Relaxed structures: InTeI

The amount of Sb in a sheet of InTeI was varied, by putting it in place of one Te atom in cells of 24 and 12 atoms. In each cell the atoms and the in-plane lattice relaxed.

A sheet of InTeI, relaxed in r2SCAN (VASP):
12
Lattice="0 -8.4286 0 7.8353 0 0 0 0 17.7885" pbc="T T F"
I 0.868 -7.956 6.399
I 3.05 -3.742 6.399
Te 5.024 -7.178 7.561
Te 6.729 -2.963 7.561
In 2.38 -7.366 8.592
In 1.538 -3.152 8.592
In 6.297 -5.277 9.196
In 5.456 -1.063 9.196
Te 1.106 -5.465 10.228
Te 2.811 -1.251 10.228
I 4.786 -4.687 11.389
I 6.967 -0.473 11.389

Sb substituting for Te in a sheet of InTeI, 12.5% Sb, spin-polarized, relaxed in PBE (GPAW):
24
Lattice="7.785 -8.5763 0 7.8036 8.5934 0 0 0 17.7885" pbc="T T F"
I 0.809 0.738 6.159
I 10.76 -3.781 6.327
I 10.855 4.628 6.342
I 8.678 0.456 6.374
Te 6.632 5.475 7.475
Te 6.63 -2.921 7.648
Te 12.864 1.308 7.604
Te 5.024 1.16 7.7
In 2.251 1.169 8.457
In 9.311 5.335 8.524
In 9.317 -3.154 8.58
In 10.184 1.085 8.59
In 13.276 -1.111 9.126
In 6.258 -5.287 9.231
In 6.244 3.204 9.225
In 5.39 -1.14 9.512
Sb 2.548 -1.151 10.08
Te 8.926 -5.486 10.224
Te 10.641 -1.256 10.234
Te 8.911 3.01 10.224
I 7.21 7.869 11.331
I 4.718 -4.729 11.453
I 4.766 3.876 11.452
I 7.074 -0.514 11.59

Sb substituting for Te in a sheet of InTeI, 25% Sb, spin-polarized, relaxed in PBE (GPAW) (doubtful):
12
Lattice="-0.1293 -8.5741 0 7.6943 0.1184 0 0 0 17.7885" pbc="T T F"
I 0.686 -8.136 6.425
I 2.941 -3.874 6.384
Te 6.59 -2.879 7.452
Te 4.772 -7.172 7.573
In 2.159 -7.598 8.713
In 1.516 -3.161 8.655
In 6.068 -5.164 9.077
In 5.31 -0.984 9.153
Te 0.942 -5.542 10.259
Sb 2.661 -1.356 10.524
I 7.198 -0.542 11.226
I 4.547 -4.325 11.29
